Relaxed structures: MoWIr6Ge8

Hydrostatic pressure was applied to MoWIr6Ge8. The atoms and the lattice relaxed at each pressure.

MoWIr6Ge8 (R3), at 4 GPa, relaxed in r2SCAN (VASP):
{"group": "R3", "cell": {"a": 6.961, "c": 17.221}, "sites": [["Ge", "3a", 0, 0, 0.0446], ["Ge", "3a", 0, 0, 0.544], ["Ge", "9b", 0.0569, 0.4493, 0.484], ["Ge", "9b", 0.0576, 0.4498, 0.9835], ["Ir", "9b", 0.0096, 0.7628, 0.4387], ["Ir", "9b", 0.0107, 0.7636, 0.9392], ["Mo", "3a", 0, 0, 0.1876], ["W", "3a", 0, 0, 0.6876]]}

MoWIr6Ge8 (R3), at 4 GPa, relaxed in PBEsol (VASP):
{"group": "R3", "cell": {"a": 6.914, "c": 17.027}, "sites": [["Ge", "3a", 0, 0, 0.0453], ["Ge", "3a", 0, 0, 0.5446], ["Ge", "9b", 0.0534, 0.2728, 0.317], ["Ge", "9b", 0.0538, 0.2742, 0.8174], ["Ir", "9b", 0.0906, 0.6683, 0.6046], ["Ir", "9b", 0.0908, 0.6697, 0.1042], ["Mo", "3a", 0, 0, 0.1903], ["W", "3a", 0, 0, 0.6901]]}

MoWIr6Ge8 (R3), at 8 GPa, relaxed in r2SCAN (VASP):
{"group": "R3", "cell": {"a": 6.908, "c": 17.058}, "sites": [["Ge", "3a", 0, 0, 0.045], ["Ge", "3a", 0, 0, 0.5444], ["Ge", "9b", 0.0558, 0.274, 0.3171], ["Ge", "9b", 0.0558, 0.275, 0.8172], ["Ir", "9b", 0.0016, 0.7577, 0.4381], ["Ir", "9b", 0.0037, 0.7591, 0.9384], ["Mo", "3a", 0, 0, 0.189], ["W", "3a", 0, 0, 0.689]]}

MoWIr6Ge8 (R3), at 8 GPa, relaxed in PBEsol (VASP):
{"group": "R3", "cell": {"a": 6.868, "c": 16.87}, "sites": [["Ge", "3a", 0, 0, 0.0458], ["Ge", "3a", 0, 0, 0.545], ["Ge", "9b", 0.0508, 0.2712, 0.3172], ["Ge", "9b", 0.0511, 0.2726, 0.8173], ["Ir", "9b", 0.0937, 0.6756, 0.6038], ["Ir", "9b", 0.0944, 0.6778, 0.1035], ["Mo", "3a", 0, 0, 0.192], ["W", "3a", 0, 0, 0.6918]]}

MoWIr6Ge8 (R3), at 12 GPa, relaxed in r2SCAN (VASP):
{"group": "R3", "cell": {"a": 6.863, "c": 16.887}, "sites": [["Ge", "3a", 0, 0, 0.0454], ["Ge", "3a", 0, 0, 0.5448], ["Ge", "9b", 0.0526, 0.2733, 0.8172], ["Ge", "9b", 0.0527, 0.2722, 0.3173], ["Ir", "9b", 0.0917, 0.6708, 0.6042], ["Ir", "9b", 0.0928, 0.6738, 0.104], ["Mo", "3a", 0, 0, 0.1909], ["W", "3a", 0, 0, 0.6907]]}

MoWIr6Ge8 (R3), at 12 GPa, relaxed in PBEsol (VASP):
{"group": "R3", "cell": {"a": 6.825, "c": 16.75}, "sites": [["Ge", "3a", 0, 0, 0.0463], ["Ge", "3a", 0, 0, 0.5454], ["Ge", "9b", 0.0488, 0.2696, 0.3173], ["Ge", "9b", 0.0492, 0.2711, 0.8173], ["Ir", "9b", 0.0974, 0.6826, 0.6031], ["Ir", "9b", 0.0981, 0.6849, 0.1028], ["Mo", "3a", 0, 0, 0.1936], ["W", "3a", 0, 0, 0.6932]]}

MoWIr6Ge8 (R3), at 16 GPa, relaxed in r2SCAN (VASP):
{"group": "R3", "cell": {"a": 6.821, "c": 16.75}, "sites": [["Ge", "3a", 0, 0, 0.046], ["Ge", "3a", 0, 0, 0.5452], ["Ge", "9b", 0.0502, 0.2716, 0.8172], ["Ge", "9b", 0.0503, 0.2705, 0.3174], ["Ir", "9b", 0.0953, 0.6782, 0.6034], ["Ir", "9b", 0.0965, 0.6818, 0.1033], ["Mo", "3a", 0, 0, 0.1926], ["W", "3a", 0, 0, 0.6922]]}

MoWIr6Ge8 (R3), at 16 GPa, relaxed in PBEsol (VASP):
{"group": "R3", "cell": {"a": 6.788, "c": 16.657}, "sites": [["Ge", "3a", 0, 0, 0.0467], ["Ge", "3a", 0, 0, 0.5457], ["Ge", "9b", 0.0474, 0.2684, 0.3172], ["Ge", "9b", 0.0481, 0.2699, 0.8174], ["Ir", "9b", 0.1005, 0.6882, 0.6026], ["Ir", "9b", 0.101, 0.6901, 0.1023], ["Mo", "3a", 0, 0, 0.1948], ["W", "3a", 0, 0, 0.6943]]}
